Relaxed structures: TiSi2

Films of TiSi2 with (001) faces were cut to different thicknesses. Each has the bulk's composition, and bare surfaces. The in-plane lattice was held at the bulk's, and all atoms relaxed.

The (001) surface of TiSi2 (Cmcm), 3.6 Å film, relaxed in r2SCAN (VASP):
6
Lattice="3.5289 0 0 -1.7645 6.7671 0 0 0 14.7782" pbc="T T F"
Si 1.764 0.597 6.378
Si 0 3.486 6.626
Ti 1.764 5.451 6.608
Ti 0 1.316 8.17
Si 1.764 3.281 8.152
Si 0 6.17 8.4

The (001) surface of TiSi2 (Cmcm), 5.3 Å film, relaxed in r2SCAN (VASP):
9
Lattice="3.5289 0 0 -1.7645 6.7671 0 0 0 16.5563" pbc="T T F"
Si 1.764 0.653 6.392
Si 0 3.437 6.534
Ti 1.764 5.437 6.532
Ti 0 1.381 8.278
Si 1.764 3.422 8.278
Si 0 6.016 8.278
Si 0 3.437 10.022
Ti 1.764 5.437 10.024
Si 1.764 0.653 10.165

The (001) surface of TiSi2 (Cmcm), 7.1 Å film, relaxed in r2SCAN (VASP):
12
Lattice="3.5289 0 0 -1.7645 6.7671 0 0 0 18.3345" pbc="T T F"
Si 1.764 0.578 6.387
Si 0 3.398 6.53
Ti 1.764 5.408 6.573
Ti 0 1.358 8.228
Si 1.764 3.394 8.217
Si 0 5.97 8.296
Si 1.764 0.797 10.039
Si 0 3.373 10.117
Ti 1.764 5.409 10.107
Ti 0 1.359 11.761
Si 1.764 3.369 11.804
Si 0 6.189 11.948

The (001) surface of TiSi2 (Cmcm), 8.9 Å film, relaxed in r2SCAN (VASP):
15
Lattice="3.5289 0 0 -1.7645 6.7671 0 0 0 20.1127" pbc="T T F"
Si 1.764 0.621 6.373
Si 0 3.422 6.515
Ti 1.764 5.424 6.57
Ti 0 1.383 8.241
Si 1.764 3.408 8.216
Si 0 6.023 8.28
Si 1.764 0.832 10.056
Si 0 3.386 10.056
Ti 1.764 5.395 10.056
Si 0 6.023 11.833
Ti 0 1.383 11.872
Si 1.764 3.408 11.896
Ti 1.764 5.424 13.543
Si 0 3.422 13.598
Si 1.764 0.621 13.74
